Relaxed structures: ScSi2NbO8

Biaxial strain was applied to ScSi2NbO8 in the (001) plane. Positive strain is tensile. The atoms and the rest of the lattice relaxed, so that the only stress is the imposed one.

ScSi2NbO8 (I-4m2), +1.2% biaxial strain in the (001) plane, relaxed in PBE (GPAW):
{"group": "I-4m2", "cell": {"a": 6.629, "c": 5.924}, "sites": [["Nb", "2d", 0, 0.5, 0.75], ["O", "8i", 0, 0.1919, 0.6779], ["O", "8i", 0, 0.3197, 0.0586], ["Sc", "2a", 0, 0, 0], ["Si", "2b", 0, 0, 0.5], ["Si", "2c", 0, 0.5, 0.25]]}

ScSi2NbO8 (I-4m2), +2.4% biaxial strain in the (001) plane, relaxed in PBE (GPAW):
{"group": "I-4m2", "cell": {"a": 6.707, "c": 5.885}, "sites": [["Nb", "2d", 0, 0.5, 0.75], ["O", "8i", 0, 0.1907, 0.6786], ["O", "8i", 0, 0.3213, 0.0575], ["Sc", "2a", 0, 0, 0], ["Si", "2b", 0, 0, 0.5], ["Si", "2c", 0, 0.5, 0.25]]}

ScSi2NbO8 (I-4m2), +3.6% biaxial strain in the (001) plane, relaxed in PBE (GPAW):
{"group": "I-4m2", "cell": {"a": 6.786, "c": 5.85}, "sites": [["Nb", "2d", 0, 0.5, 0.75], ["O", "8i", 0, 0.1894, 0.6793], ["O", "8i", 0, 0.323, 0.0564], ["Sc", "2a", 0, 0, 0], ["Si", "2b", 0, 0, 0.5], ["Si", "2c", 0, 0.5, 0.25]]}

ScSi2NbO8 (I-4m2), +3.6% biaxial strain in the (001) plane, other dimensions held, relaxed in PBE (GPAW):
{"group": "I-4m2", "cell": {"a": 6.786, "c": 5.97}, "sites": [["Nb", "2d", 0, 0.5, 0.75], ["O", "8i", 0, 0.1891, 0.679], ["O", "8i", 0, 0.3235, 0.0567], ["Sc", "2a", 0, 0, 0], ["Si", "2b", 0, 0, 0.5], ["Si", "2c", 0, 0.5, 0.25]]}
